Monoclinic VH4O2BrCl from first principles

VH4O2BrCl was modelled from VH4O2Cl2 (C2/m) by replacing 50% of the Cl by Br in an ordered pattern.

Our DFT code relaxed the cell in PBEsol, with our DFT code's soft PAW datasets, plane waves to 420 eV, Gaussian smearing of 0.02 eV. A copy was also relaxed with the hybrid HSE06 (our DFT code).

Computing times, on virtual CPUs of a shared Intel Xeon server
Method | k-points | One run
PBEsol (our DFT code) | 4×4×7 | 2.2 min on 1 CPU
r2SCAN (our DFT code) | 4×4×7 | 2.3 min on 1 CPU
RS-DDH (VASP) | 3×3×4 | not given
HSE06 (our DFT code) | 3×3×4 | 4.3 min on 1 CPU
HSE06 (Quantum ESPRESSO) | 3×3×4 | not given
PBEsol+DMFT (w2dynamics) | 10×6×6 | not given
One run is the wall time to compute the 9-atom cell from scratch, at fixed geometry with those k-points, plus any analysis of its bands, orbitals and charges, which differs between methods. One run of RS-DDH (VASP) leaves out the run for its permittivity. Semilocal runs correct the energies, forces and stresses of HSE06 (our DFT code) for a coarse k-mesh, and a single run's time leaves them out. DMFT's k-points and times are for primitive cells, which can have fewer atoms, and one run covers its bands and all the iterations of its loop.

The formation energy's elemental references include the Br2 molecule. The HSE06 k-mesh is coarse, which can put its gap about 0.05 eV off. Bulk VH4O2BrCl was computed with parallel spins. At its relaxed geometry under PBEsol, the lower of two antiparallel starts ends about 30 meV per magnetic atom lower, so the moment, gap and stability given are not the ground state's.

The crystal is monoclinic, Cm (No. 8), with a = 7.441 Å, b = 8.787 Å, c = 3.689 Å, β = 101.3°. Its sites are H 4b (0.091, 0.302, 0.159), 4b (0.413, 0.194, 0.842); O 4b (0.496, 0.263, 0.009); Br 2a (0.240, 0, 0.583); Cl 2a (0.766, 0, 0.406); V 2a (0.991, 0, 0.992).

Band gap (eV): PBEsol gives 0.78, HSE06 gives 3.68
Formation energy (eV/atom): PBEsol gives −1.086, HSE06 gives −1.308
Spin moment per atom (μB): PBEsol gives 0.33, HSE06 gives 0.33
Volume per atom (Å³): PBEsol gives 13.14, HSE06 gives 14.57

In PBEsol the valence edge is mainly V d; the conduction edge is mainly V d. The hybrid RS-DDH in the program VASP disagrees on the band gap, giving 4.75 eV. rMS-RPBEl in the program VASP has no result, as its relaxation didn't settle in 14 steps. The Bethe-Salpeter method HSE06+BSE in the program VASP has no result, as its attraction between an electron and a hole came out nearly as large as the gap, or larger. Dynamical mean-field theory (PBEsol+DMFT in w2dynamics; U = 5.8 eV and J = 0.64 eV on V d; a static U of 3 eV on Br p and 4 eV on Cl p and 8 eV on O p) describes the paramagnet at 600 K. Such results depend on U and J, and a gap is typically 0.6 eV off. The paramagnet is an insulator, whose states are 90% V d just below the gap and 82% just above. It has a gap of about 3.6 eV and unscreened d moments of up to 3.0 μB.

At 0 K, PBEsol finds a vibration that is very soft or unstable.